Relaxed structures: Zn2SeTe

One point defect at a time was put into Zn2SeTe: Te-on-Zn antisite (next to 3 Se and 1 Te); Te-on-Se antisite; Te interstitial. The perfect cell has 36 atoms. Its lattice was held, and the atoms relaxed.

Zn2SeTe (P3m1), relaxed in HSE06:
{"group": "P3m1", "cell": {"a": 4.186, "c": 6.872}, "sites": [["Se", "1b", "1/3", "2/3", 0.3759], ["Te", "1a", 0, 0, 0.8724], ["Zn", "1a", 0, 0, 0.485], ["Zn", "1b", "1/3", "2/3", 0.0166]]}

A neutral Te-on-Zn antisite (next to 3 Se and 1 Te) in Zn2SeTe (P3m1), 36-atom cell, relaxed in HSE06:
{"group": "R3m", "cell": {"a": 12.559, "c": 20.615}, "sites": [["Se", "9b", 0.0834, 0.5417, 0.7306], ["Se", "9b", 0.1092, 0.5546, 0.0745], ["Se", "9b", 0.1103, 0.5552, 0.4032], ["Te", "3a", 0, 0, 0.0741], ["Te", "3a", 0, 0, 0.2458], ["Te", "3a", 0, 0, 0.5707], ["Te", "3a", 0, 0, 0.8991], ["Te", "18c", 0.0003, 0.3378, 0.9029], ["Zn", "3a", 0, 0, 0.4415], ["Zn", "3a", 0, 0, 0.7719], ["Zn", "9b", 0.1072, 0.5536, 0.6106], ["Zn", "9b", 0.1088, 0.2177, 0.2891], ["Zn", "9b", 0.1097, 0.5548, 0.2833], ["Zn", "18c", 0.0068, 0.3369, 0.4425]]}

A neutral Te-on-Zn antisite (next to 3 Se and 1 Te) in Zn2SeTe (P3m1), 36-atom cell, relaxed in PBEsol:
{"group": "R3m", "cell": {"a": 12.398, "c": 20.373}, "sites": [["Se", "9b", 0.0803, 0.5401, 0.7303], ["Se", "9b", 0.1098, 0.5549, 0.0746], ["Se", "9b", 0.1103, 0.5552, 0.4032], ["Te", "3a", 0, 0, 0.0735], ["Te", "3a", 0, 0, 0.243], ["Te", "3a", 0, 0, 0.5712], ["Te", "3a", 0, 0, 0.8993], ["Te", "18c", 0.0005, 0.3383, 0.903], ["Zn", "3a", 0, 0, 0.4423], ["Zn", "3a", 0, 0, 0.772], ["Zn", "9b", 0.1072, 0.5536, 0.6106], ["Zn", "9b", 0.1083, 0.2167, 0.2893], ["Zn", "9b", 0.1092, 0.5546, 0.2834], ["Zn", "18c", 0.0069, 0.3371, 0.4427]]}

A neutral Te-on-Zn antisite (next to 3 Se and 1 Te) in Zn2SeTe (P3m1), 36-atom cell, relaxed in r2SCAN:
{"group": "R3m", "cell": {"a": 12.485, "c": 20.518}, "sites": [["Se", "9b", 0.0809, 0.5405, 0.3971], ["Se", "9b", 0.1091, 0.5546, 0.7412], ["Se", "9b", 0.1101, 0.5551, 0.0696], ["Te", "3a", 0, 0, 0.2376], ["Te", "3a", 0, 0, 0.5655], ["Te", "3a", 0, 0, 0.7409], ["Te", "3a", 0, 0, 0.9128], ["Te", "18c", 0.0004, 0.3378, 0.5696], ["Zn", "3a", 0, 0, 0.1085], ["Zn", "3a", 0, 0, 0.4384], ["Zn", "9b", 0.1073, 0.5537, 0.2773], ["Zn", "9b", 0.109, 0.218, 0.956], ["Zn", "9b", 0.1094, 0.5547, 0.9499], ["Zn", "18c", 0.007, 0.337, 0.1093]]}

A neutral Te-on-Se antisite in Zn2SeTe (P3m1), 36-atom cell, relaxed in HSE06:
{"group": "R3m", "cell": {"a": 12.559, "c": 20.615}, "sites": [["Se", "3a", 0, 0, 0.1807], ["Se", "3a", 0, 0, 0.514], ["Se", "18c", 0.0001, 0.3351, 0.8476], ["Te", "3a", 0, 0, 0.8474], ["Te", "9b", 0.2212, 0.4423, 0.3447], ["Te", "9b", 0.2214, 0.4428, 0.6814], ["Te", "9b", 0.2221, 0.4443, 0.0131], ["Zn", "3a", 0, 0, 0.0606], ["Zn", "3a", 0, 0, 0.3943], ["Zn", "3a", 0, 0, 0.7207], ["Zn", "9b", 0.2168, 0.4336, 0.5529], ["Zn", "9b", 0.2217, 0.1109, 0.2175], ["Zn", "9b", 0.2219, 0.4439, 0.2162], ["Zn", "18c", 0.0001, 0.3343, 0.0615]]}

A neutral Te-on-Se antisite in Zn2SeTe (P3m1), 36-atom cell, relaxed in PBEsol:
{"group": "R3m", "cell": {"a": 12.398, "c": 20.373}, "sites": [["Se", "3a", 0, 0, 0.1807], ["Se", "3a", 0, 0, 0.5141], ["Se", "18c", 0.0001, 0.335, 0.8477], ["Te", "3a", 0, 0, 0.8474], ["Te", "9b", 0.2211, 0.4423, 0.3445], ["Te", "9b", 0.2214, 0.4427, 0.6813], ["Te", "9b", 0.2221, 0.4442, 0.0131], ["Zn", "3a", 0, 0, 0.0606], ["Zn", "3a", 0, 0, 0.3943], ["Zn", "3a", 0, 0, 0.7208], ["Zn", "9b", 0.2168, 0.4336, 0.5529], ["Zn", "9b", 0.2217, 0.1109, 0.2175], ["Zn", "9b", 0.222, 0.4439, 0.2161], ["Zn", "18c", 0, 0.3344, 0.0616]]}

A neutral Te-on-Se antisite in Zn2SeTe (P3m1), 36-atom cell, relaxed in r2SCAN:
{"group": "R3m", "cell": {"a": 12.485, "c": 20.518}, "sites": [["Se", "3a", 0, 0, 0.1805], ["Se", "3a", 0, 0, 0.8473], ["Se", "18c", 0, 0.335, 0.5142], ["Te", "3a", 0, 0, 0.514], ["Te", "9b", 0.2212, 0.4424, 0.0113], ["Te", "9b", 0.2214, 0.4427, 0.3481], ["Te", "9b", 0.2221, 0.4442, 0.6798], ["Zn", "3a", 0, 0, 0.0609], ["Zn", "3a", 0, 0, 0.3874], ["Zn", "3a", 0, 0, 0.7273], ["Zn", "9b", 0.2168, 0.4336, 0.2197], ["Zn", "9b", 0.2218, 0.1109, 0.8843], ["Zn", "9b", 0.222, 0.4439, 0.8829], ["Zn", "18c", 0, 0.3344, 0.7282]]}

A neutral Te interstitial in Zn2SeTe (P3m1), 36-atom cell, relaxed in HSE06:
37
Lattice="7.2507 0 6.8717 3.6254 -6.2793 -6.8717 3.6254 6.2793 -6.8717" pbc="T T T"
Zn 6.377 -0.312 -10.44
Se 8.584 -0.069 -9.457
Zn 4.978 -2.224 -7.044
Zn 8.53 -0.114 -6.987
Zn 4.927 1.801 -6.688
Te 13.398 -0.088 -6.143
Te 6.109 -4.334 -6.013
Te 9.757 -2.187 -5.993
Te 9.728 2 -6.044
Te 6.056 4.048 -6.048
Te 6.198 -0.257 -5.837
Zn 2.613 -1.821 -3.527
Zn 9.438 2.176 -3.451
Zn 6.114 -4.237 -3.372
Zn 2.524 2.107 -3.387
Zn 6.01 4.119 -3.397
Zn 9.698 -2.1 -3.339
Zn 6.058 -0.139 -3.217
Se 8.494 -4.191 -2.577
Se 4.852 -2.197 -2.567
Se 12.163 -2.217 -2.626
Se 8.409 -0.029 -2.594
Se 4.88 2.019 -2.595
Se 11.554 3.456 -2.554
Se 8.316 4.239 -2.632
Te 11.805 0.956 -2.287
Zn 1.308 -0.123 -0.249
Zn 8.511 4.113 -0.197
Zn 8.539 -4.217 -0.095
Zn 4.856 -2.194 -0.104
Zn 8.504 -0.035 -0.148
Zn 4.899 2.017 -0.122
Te 9.802 -2.106 0.749
Te 6.09 -0.099 0.852
Te 9.695 2.048 0.865
Zn 6.049 0.008 3.498
Se 8.497 0.18 4.205

A neutral Te interstitial in Zn2SeTe (P3m1), 36-atom cell, relaxed in PBEsol:
37
Lattice="7.158 0 6.7911 3.579 -6.199 -6.7911 3.579 6.199 -6.7911" pbc="T T T"
Zn 6.307 -0.298 -10.329
Se 8.478 -0.057 -9.338
Zn 4.922 -2.198 -6.967
Zn 8.424 -0.112 -6.899
Zn 4.871 1.77 -6.632
Te 13.235 -0.091 -6.083
Te 9.613 1.972 -5.964
Te 5.977 3.991 -5.979
Te 6.031 -4.285 -5.94
Te 9.637 -2.162 -5.916
Te 6.121 -0.261 -5.762
Zn 2.569 -1.807 -3.487
Zn 2.509 2.088 -3.365
Zn 9.338 2.158 -3.401
Zn 5.917 4.071 -3.366
Zn 6.038 -4.177 -3.33
Zn 9.568 -2.063 -3.295
Zn 5.964 -0.145 -3.17
Se 12.005 -2.183 -2.602
Se 8.293 -0.021 -2.566
Se 4.82 1.994 -2.562
Se 8.199 4.194 -2.608
Se 8.387 -4.132 -2.545
Se 4.779 -2.179 -2.53
Se 11.394 3.444 -2.467
Te 11.622 0.903 -2.269
Zn 1.301 -0.127 -0.257
Zn 8.4 4.059 -0.203
Zn 8.435 -4.164 -0.095
Zn 4.798 -2.17 -0.096
Zn 8.394 -0.039 -0.148
Zn 4.837 1.992 -0.117
Te 9.681 -2.079 0.741
Te 6.015 -0.099 0.846
Te 9.575 2.022 0.844
Zn 5.969 0.007 3.459
Se 8.387 0.185 4.144

A neutral Te interstitial in Zn2SeTe (P3m1), 36-atom cell, relaxed in r2SCAN:
37
Lattice="7.2084 0 6.8393 3.6042 -6.2427 -6.8393 3.6042 6.2427 -6.8393" pbc="T T T"
Zn 6.347 -0.315 -10.4
Se 8.533 -0.07 -9.408
Zn 4.956 -2.216 -7.013
Zn 8.481 -0.118 -6.952
Zn 4.902 1.782 -6.676
Te 13.325 -0.091 -6.121
Te 6.077 -4.312 -5.978
Te 9.701 -2.178 -5.957
Te 9.67 1.984 -6.01
Te 6.018 4.019 -6.023
Te 6.161 -0.258 -5.807
Zn 2.599 -1.788 -3.514
Zn 6.075 -4.213 -3.351
Zn 2.525 2.105 -3.384
Zn 9.38 2.165 -3.429
Zn 5.964 4.092 -3.389
Zn 9.64 -2.088 -3.317
Zn 6.014 -0.145 -3.201
Se 8.441 -4.164 -2.556
Se 12.097 -2.205 -2.612
Se 8.349 -0.032 -2.576
Se 4.855 2.005 -2.576
Se 11.484 3.46 -2.562
Se 8.251 4.217 -2.618
Se 4.816 -2.189 -2.548
Te 11.746 0.954 -2.295
Zn 1.308 -0.121 -0.251
Zn 8.457 4.087 -0.198
Zn 8.488 -4.193 -0.088
Zn 4.828 -2.185 -0.099
Zn 8.451 -0.04 -0.144
Zn 4.873 2.002 -0.116
Te 9.75 -2.095 0.746
Te 6.055 -0.104 0.857
Te 9.641 2.034 0.856
Zn 6.011 0.01 3.488
Se 8.45 0.204 4.186
